Tetragonal Ta2Co2Al from first principles

The starting structure is a calculated one from the Alexandria database (agm002955908).

Method
We optimised the atoms and lattice with plane-wave r2SCAN in VASP, keeping the symmetry. For comparison we relaxed it with PBEsol (VASP) and the machine-learned potential SevenNet-0.

Computing times, on virtual CPUs of a shared Intel Xeon server
Method | k-points | One run
r2SCAN (VASP) | 5×5×11 | not given
r2SCAN (GPAW) | 5×5×11 | 8.1 min on 8 CPUs
PBEsol (VASP) | 5×5×11 | not given
r2SCAN+rVV10 (VASP) | 5×5×11 | not given
OFR2 (VASP) | 5×5×11 | not given
SevenNet-0 | n/a | under 1 s on 1 CPU
PBEsol+DMFT (w2dynamics) | 12×6×6 | not given
One run is the wall time to compute the 10-atom cell from scratch, at fixed geometry with those k-points, plus any analysis of its bands, orbitals and charges, which differs between methods. DMFT's k-points and times are for primitive cells, which can have fewer atoms, and one run covers its bands and all the iterations of its loop.

The properties listed below are for a state with no moment on Co. The density of states is a broadened average over interpolated bands, and can be 20% or more from the value at the Fermi level itself.

Structure
{"space_group": "P4/mbm (No. 127)", "abc_angstrom": [6.817, 6.817, 3.063], "angles": [90, 90, 90], "sites": [["Al", "2b", 0, 0, 0.5], ["Co", "4h", 0.1287, 0.3713, 0.5], ["Ta", "4g", 0.3285, 0.1715, 0]]}

Properties
Method | Formation energy (eV/atom) | Volume per atom (Å³) | Bulk modulus (GPa) | Density of states at E_F (states/eV per atom)
r2SCAN | −0.236 | 14.23 | n/a | 0.57
PBEsol | −0.318 | 14.06 | n/a | 0.61
SevenNet-0 | −0.338 | 14.55 | 206 | n/a

It has no band gap in r2SCAN, and the states at the Fermi level are mainly Co d and Ta d. The hybrid HSE06 in the program VASP has no result, as it failed a test of convergence. The force field EAM has no result, as it relaxes the parent to another structure. Dynamical mean-field theory (PBEsol+DMFT in w2dynamics; U = 7.3 eV and J = 0.88 eV on Co d) describes the paramagnet at 600 K. Such results depend on U and J. The paramagnet is a Fermi liquid. It has a mass enhancement of 1.2 and no large unscreened d moment.

Stability
At 0 K, SevenNet-0 finds it unstable, with imaginary vibration in a supercell of 20 atoms (down to 117i cm⁻¹).